Na10LiCuAs4 (P2/m)

Na10LiCuAs4 was built from Cs5CuAs2 (R-3m) by replacing Cs by Na, then replacing 50% of the Cu by Li in an ordered pattern.

PBEsol: plane-wave DFT (Quantum ESPRESSO), gave the structure
HSE06: hybrid DFT (VASP), at the PBEsol geometry
PET-MAD-S 1.6: machine-learned potential, relaxed for itself
r2SCAN: meta-GGA DFT (VASP), at the PBEsol geometry

Computing times, on virtual CPUs of a shared Intel Xeon server
Method | k-points | One run
PBEsol (Quantum ESPRESSO) | 6×4×4 | 3.5 min on 16 CPUs
r2SCAN (VASP) | 6×4×4 | not given
HSE06 (VASP) | 4×2×2 | not given
PET-MAD-S 1.6 | n/a | under 1 s on 1 CPU
One run is the wall time to compute the 16-atom cell from scratch, at fixed geometry with those k-points, plus any analysis of its bands, orbitals and charges, which differs between methods.

The crystal is monoclinic (P2/m). Its primitive cell in fractional coordinates:
a, b, c = 5.023, 8.882, 8.703 Å; α, β, γ = 109.34°, 90°, 90°
Li 0 0.5 0.5
Cu 0.5 0.5 0
As 0 0.7843 0.595
As 0.5 0.7743 0.0901
As 0 0.2157 0.405
As 0.5 0.2257 0.9099
Na 0 0 0
Na 0.5 0 0.5
Na 0.5 0.634 0.3697
Na 0 0.6278 0.8841
Na 0.5 0.366 0.6303
Na 0 0.3722 0.1159
Na 0.5 0.1586 0.2208
Na 0 0.1504 0.7162
Na 0.5 0.8414 0.7792
Na 0 0.8496 0.2838

At 0 K, PET-MAD-S 1.6 finds no imaginary vibration in a supercell of 32 atoms.

Property | Method and value
Band gap (eV) | PBEsol gives 0.15, HSE06 gives 0.77, r2SCAN gives 0.68
Formation energy (eV/atom) | PBEsol gives −0.362, PET-MAD-S 1.6 gives −0.507
Volume per atom (Å³) | PBEsol gives 22.90, PET-MAD-S 1.6 gives 22.91
Bulk modulus (GPa) | PET-MAD-S 1.6 gives 24